Relaxed structures: MgCd2ZnO4

One point defect at a time was put into MgCd2ZnO4: Mg vacancy; Zn vacancy. The perfect cell has 32 atoms. Its lattice was held, and the atoms relaxed.

A neutral Mg vacancy in MgCd2ZnO4 (Amm2), 32-atom cell, spin-polarized, relaxed in PBEsol (VASP):
{"group": "Cmm2", "cell": {"a": 6.747, "b": 13.46, "c": 9.801}, "sites": [["Cd", "8f", 0.2486, 0.3746, 0.2481], ["Cd", "8f", 0.2495, 0.3735, 0.7529], ["Mg", "2a", 0, 0, 0.4909], ["Mg", "4e", 0, 0.2509, 0.0032], ["O", "4c", 0.25, 0.25, 0.1051], ["O", "4c", 0.25, 0.25, 0.6072], ["O", "4d", 0.2021, 0, 0.6289], ["O", "4d", 0.2489, 0, 0.105], ["O", "4e", 0, 0.1237, 0.3875], ["O", "4e", 0, 0.1274, 0.896], ["O", "4e", 0, 0.3575, 0.3788], ["O", "4e", 0, 0.3747, 0.8938], ["Zn", "2a", 0, 0, 0.995], ["Zn", "2b", 0, 0.5, 0.9987], ["Zn", "4e", 0, 0.2466, 0.4992]]}

A neutral Zn vacancy in MgCd2ZnO4 (Amm2), 32-atom cell, spin-polarized, relaxed in PBEsol (VASP):
{"group": "Cmm2", "cell": {"a": 6.747, "b": 13.46, "c": 9.801}, "sites": [["Cd", "8f", 0.2473, 0.1249, 0.749], ["Cd", "8f", 0.2487, 0.3741, 0.2529], ["Mg", "2a", 0, 0, 0.5015], ["Mg", "2b", 0, 0.5, 0.5046], ["Mg", "4e", 0, 0.2435, 0.005], ["O", "4c", 0.25, 0.25, 0.111], ["O", "4c", 0.25, 0.25, 0.6014], ["O", "4d", 0.218, 0, 0.1214], ["O", "4d", 0.2485, 0, 0.6072], ["O", "4e", 0, 0.1211, 0.8915], ["O", "4e", 0, 0.1257, 0.3953], ["O", "4e", 0, 0.3463, 0.8689], ["O", "4e", 0, 0.3764, 0.3945], ["Zn", "2a", 0, 0, 0.9983], ["Zn", "4e", 0, 0.2506, 0.4987]]}
